Relaxed structures: InGaAlAs3

Films of InGaAlAs3 with (11-20) faces were cut to different thicknesses. Each has the bulk's composition, and bare surfaces. Indices refer to the conventional cell of the ordered crystal (P3m1). The in-plane lattice was held at the bulk's, and all atoms relaxed.

The (11-20) surface of InGaAlAs3 (P3m1), 4.1 Å film, relaxed in PBEsol (GPAW):
12
Lattice="10.0774 0 0 0 7.126 0 0 0 15.0571" pbc="T T F"
As 7.81 3.42 6.102
As 4.227 0.942 6.306
As 0.951 5.773 6.322
Ga 9.974 3.737 7.198
In 6.628 1.398 7.252
Al 3.161 6.107 7.309
Al 3.161 2.544 7.748
In 6.628 4.961 7.805
Ga 9.974 0.174 7.859
As 0.951 2.21 8.735
As 4.227 4.505 8.751
As 7.81 6.983 8.955

The (11-20) surface of InGaAlAs3 (P3m1), 6.2 Å film, relaxed in PBEsol (GPAW):
18
Lattice="10.0774 0 0 0 7.126 0 0 0 17.1141" pbc="T T F"
As 7.673 3.645 6.129
As 4.031 1.177 6.325
As 0.839 5.942 6.322
In 6.599 1.368 6.796
Ga 9.983 3.75 6.912
Al 3.179 6.112 6.98
Al 3.434 2.131 8.557
As 0.938 2.209 8.557
As 4.235 4.528 8.557
In 6.915 4.513 8.557
Ga 0.229 6.914 8.557
As 7.814 6.977 8.557
Al 3.179 6.112 10.134
Ga 9.983 3.75 10.202
In 6.599 1.368 10.318
As 4.031 1.177 10.789
As 0.839 5.942 10.792
As 7.673 3.645 10.986

The (11-20) surface of InGaAlAs3 (P3m1), 8.2 Å film, relaxed in PBEsol (GPAW):
24
Lattice="10.0774 0 0 0 7.126 0 0 0 19.1712" pbc="T T F"
As 7.709 3.618 6.044
As 4.035 1.172 6.317
As 0.82 5.951 6.34
In 6.575 1.435 6.9
Ga 9.954 3.785 7.014
Al 3.118 6.176 7.118
In 6.824 4.619 8.331
Al 3.402 2.222 8.452
Ga 0.133 7.014 8.471
As 0.924 2.26 8.624
As 4.184 4.594 8.635
As 7.748 7.037 8.629
As 4.184 1.031 10.537
As 7.748 3.474 10.543
As 0.924 5.823 10.547
Ga 0.133 3.451 10.701
Al 3.402 5.785 10.719
In 6.824 1.056 10.84
Al 3.118 2.613 12.053
Ga 9.954 0.222 12.157
In 6.575 4.998 12.271
As 0.82 2.388 12.831
As 4.035 4.735 12.854
As 7.709 0.055 13.127
